Ni4AlAs3 (P-3m1)

Ni4AlAs3 was modelled from Ni4AlAs3 (P-6m2) by rearranging the Al and As atoms into a pattern of space group P-3m1.

We optimised the atoms and lattice with plane-wave PBEsol in VASP, keeping the symmetry. For comparison we relaxed it with the machine-learned potential SevenNet-0.

Computing times, on virtual CPUs of a shared server
Method | k-points | One run
PBEsol (VASP) | 10×10×2 | 2.7 min on 6 CPUs
r2SCAN (VASP) | 10×10×2 | 11 min on 12 CPUs
SevenNet-0 | n/a | under 1 s on 1 CPU
One run is the wall time to compute the 16-atom cell from scratch, at fixed geometry with those k-points, plus any analysis of its bands, orbitals and charges, which differs between methods.

The density of states is a broadened average over interpolated bands, and can be 20% or more from the value at the Fermi level itself. The properties listed below are for a state with no moment on Ni. The k-mesh alone can make changes of about 3% in the density of states, so its trend here is hardly resolved.

data_Ni4AlAs3
_symmetry_space_group_name_H-M 'P-3m1'
_symmetry_Int_Tables_number 164
_cell_length_a 3.609
_cell_length_b 3.609
_cell_length_c 19.52
_cell_angle_alpha 90
_cell_angle_beta 90
_cell_angle_gamma 120
loop_
_atom_site_label
_atom_site_fract_x
_atom_site_fract_y
_atom_site_fract_z
Al1 0.3333 0.6667 0.3136
As1 0.6667 0.3333 0.1929
Ni1 0 0 0.2499
Ni2 0 0 0
Ni3 0 0 0.5
Ni4 0 0 0.1262
Ni5 0 0 0.3769
As2 0.3333 0.6667 0.0639
As3 0.6667 0.3333 0.4344

Method | Formation energy (eV/atom) | Volume per atom (Å³) | Bulk modulus (GPa) | Density of states within 0.4 eV of E_F (states/eV per atom)
PBEsol | −0.369 | 13.76 | n/a | 0.52
SevenNet-0 | −0.351 | 14.28 | 133 | n/a

It has no band gap in PBEsol.

At 0 K, SevenNet-0 finds a vibration that is very soft or unstable.